Relaxed structures: Pt2Ag3

One point defect at a time was put into Pt2Ag3: Pt vacancy (next to 10 Ag and 2 Pt); C interstitial. The perfect cell has 40 atoms. Its lattice was held, and the atoms relaxed.

Pt2Ag3 (P2/m), relaxed in r2SCAN:
{"group": "P2/m", "cell": {"a": 6.969, "b": 2.803, "c": 8.684, "beta": 105.67}, "sites": [["Ag", "2m", 0.3962, 0, 0.2003], ["Ag", "2n", 0.088, 0.5, 0.2978], ["Ag", "2n", 0.2991, 0.5, 0.8968], ["Pt", "1a", 0, 0, 0], ["Pt", "1h", 0.5, 0.5, 0.5], ["Pt", "2m", 0.2104, 0, 0.5895]]}

Pt2Ag3 (P2/m), relaxed in PBEsol:
{"group": "P2/m", "cell": {"a": 6.898, "b": 2.782, "c": 8.586, "beta": 105.66}, "sites": [["Ag", "2m", 0.3971, 0, 0.2001], ["Ag", "2n", 0.0902, 0.5, 0.2977], ["Ag", "2n", 0.299, 0.5, 0.897], ["Pt", "1a", 0, 0, 0], ["Pt", "1h", 0.5, 0.5, 0.5], ["Pt", "2m", 0.2083, 0, 0.5905]]}

A neutral Pt vacancy (next to 10 Ag and 2 Pt) in Pt2Ag3 (P2/m), 40-atom cell, relaxed in r2SCAN:
{"group": "C2/m", "cell": {"a": 13.938, "b": 11.211, "c": 9.554, "beta": 118.94}, "sites": [["Ag", "4i", 0.096, 0, 0.8002], ["Ag", "4i", 0.1003, 0.5, 0.8018], ["Ag", "8j", 0.0977, 0.2503, 0.8003], ["Ag", "8j", 0.1028, 0.1252, 0.2933], ["Ag", "8j", 0.1058, 0.3756, 0.3008], ["Ag", "8j", 0.196, 0.1241, 0.0989], ["Ag", "8j", 0.2029, 0.3754, 0.1049], ["Pt", "2b", 0, 0.5, 0], ["Pt", "4g", 0, 0.2555, 0], ["Pt", "4h", 0, 0.1257, 0.5], ["Pt", "4h", 0, 0.376, 0.5], ["Pt", "4i", 0.1884, 0, 0.5853], ["Pt", "4i", 0.1927, 0.5, 0.5955], ["Pt", "8j", 0.1901, 0.2502, 0.5914]]}

A neutral Pt vacancy (next to 10 Ag and 2 Pt) in Pt2Ag3 (P2/m), 40-atom cell, relaxed in PBEsol:
{"group": "C2/m", "cell": {"a": 13.796, "b": 11.127, "c": 9.452, "beta": 118.99}, "sites": [["Ag", "4i", 0.0966, 0, 0.8006], ["Ag", "4i", 0.1006, 0.5, 0.8015], ["Ag", "8j", 0.0984, 0.2502, 0.8004], ["Ag", "8j", 0.1017, 0.125, 0.2932], ["Ag", "8j", 0.1044, 0.3755, 0.3], ["Ag", "8j", 0.1963, 0.1241, 0.0993], ["Ag", "8j", 0.2025, 0.3754, 0.1044], ["Pt", "2b", 0, 0.5, 0], ["Pt", "4g", 0, 0.2545, 0], ["Pt", "4h", 0, 0.1255, 0.5], ["Pt", "4h", 0, 0.3757, 0.5], ["Pt", "4i", 0.1901, 0, 0.5867], ["Pt", "4i", 0.1937, 0.5, 0.5954], ["Pt", "8j", 0.1917, 0.2502, 0.5921]]}

A neutral C interstitial in Pt2Ag3 (P2/m), 40-atom cell, relaxed in r2SCAN:
{"group": "C2/m", "cell": {"a": 13.938, "b": 11.211, "c": 9.554, "beta": 118.94}, "sites": [["Ag", "4i", 0.05, 0.5, 0.8973], ["Ag", "4i", 0.0512, 0, 0.9015], ["Ag", "4i", 0.1437, 0.5, 0.6988], ["Ag", "4i", 0.1621, 0, 0.7229], ["Ag", "8j", 0.0502, 0.2485, 0.898], ["Ag", "8j", 0.1474, 0.373, 0.1971], ["Ag", "8j", 0.1476, 0.2505, 0.703], ["Ag", "8j", 0.1518, 0.124, 0.2028], ["C", "2c", 0, 0, 0.5], ["Pt", "4f", 0.25, 0.25, 0.5], ["Pt", "4i", 0.244, 0.5, 0.4963], ["Pt", "8j", 0.0583, 0.3731, 0.408], ["Pt", "8j", 0.0593, 0.1254, 0.4101], ["Pt", "8j", 0.248, 0.3739, 0.9946]]}

A neutral C interstitial in Pt2Ag3 (P2/m), 40-atom cell, relaxed in PBEsol:
{"group": "C2/m", "cell": {"a": 13.796, "b": 11.127, "c": 9.452, "beta": 118.99}, "sites": [["Ag", "4i", 0.05, 0.5, 0.8976], ["Ag", "4i", 0.0511, 0, 0.9013], ["Ag", "4i", 0.1452, 0.5, 0.6997], ["Ag", "4i", 0.1608, 0, 0.7201], ["Ag", "8j", 0.0503, 0.2488, 0.8985], ["Ag", "8j", 0.1476, 0.3733, 0.1975], ["Ag", "8j", 0.1483, 0.2504, 0.7028], ["Ag", "8j", 0.1515, 0.1242, 0.202], ["C", "2c", 0, 0, 0.5], ["Pt", "4f", 0.25, 0.25, 0.5], ["Pt", "4i", 0.2447, 0.5, 0.4969], ["Pt", "8j", 0.0571, 0.3737, 0.4073], ["Pt", "8j", 0.058, 0.1261, 0.4076], ["Pt", "8j", 0.2482, 0.3741, 0.9953]]}
